CaPd3Ge (P4mm)

The starting structure is a calculated one, made by putting other elements into a structure from the Materials Project or the Crystallography Open Database and relaxing it with the learned potential PET-OMat.

r2SCAN: meta-GGA DFT, gave the structure
HSE06: hybrid DFT, relaxed for itself

Computing times, on virtual CPUs of a shared AMD EPYC server
Method | k-points | One run
r2SCAN | 10×10×7 | 66 s on 1 CPU
r2SCAN+D3(BJ)-ATM | 10×10×7 | 42 s on 1 CPU
HSE06 | 8×8×6 | 73 s on 4 CPUs
One run is the wall time to compute the 5-atom cell from scratch, at fixed geometry with those k-points, plus any analysis of its bands, orbitals and charges, which differs between methods.

The plasma energy is the unscreened one, from the bands' slopes on the Fermi surface, which was sampled on a fine grid of its own, and not on the k-mesh. It is not the plasmon's energy, which is shifted by transitions between bands. Among metals that have been measured, Drude fits to optical data mostly come within 10% of such values for simple and noble metals. They are up to about 40% lower for transition metals and their compounds, and lower still for strongly correlated ones. The mean over directions is a root mean square. The resistivity is only the part that phonons cause in a perfect, ordered crystal, by the Boltzmann equation with harmonic phonons and no thermal expansion. In tests, half of 74 compounds measured 1.1 to 2 times r2SCAN's value, or 1.2 to 2.1 times PBEsol's, in part from their defects. A quarter measured more, carbides often several times as much, and a few about a third less than was computed. The mean over directions is the inverse of the mean conductivity, and is near a polycrystal's value. HSE06 tends to make a metal's bands too wide and its moments too large, so a GGA is often nearer to measurement.

Formation energy (eV/atom): r2SCAN gives −0.700, HSE06 gives −0.807
Volume per atom (Å³): r2SCAN gives 18.55, HSE06 gives 18.74
Resistivity from phonons at 300 K (mean over directions), in μΩ cm: r2SCAN gives 9.6
Drude plasma energy (mean over directions), in eV: r2SCAN gives 4.46

It has no band gap in r2SCAN. It has none in HSE06 either.

At 0 K, r2SCAN finds no imaginary vibration in a supercell of 90 atoms.

The crystal is tetragonal (P4mm). Its primitive cell in extended XYZ format, in Å:
5
Lattice="4.096 0 0 0 4.096 0 0 0 5.5278" pbc="T T T"
Ca 0 0 5.499
Ge 2.048 2.048 3.924
Pd 2.048 2.048 0.756
Pd 2.048 0 2.595
Pd 0 2.048 2.595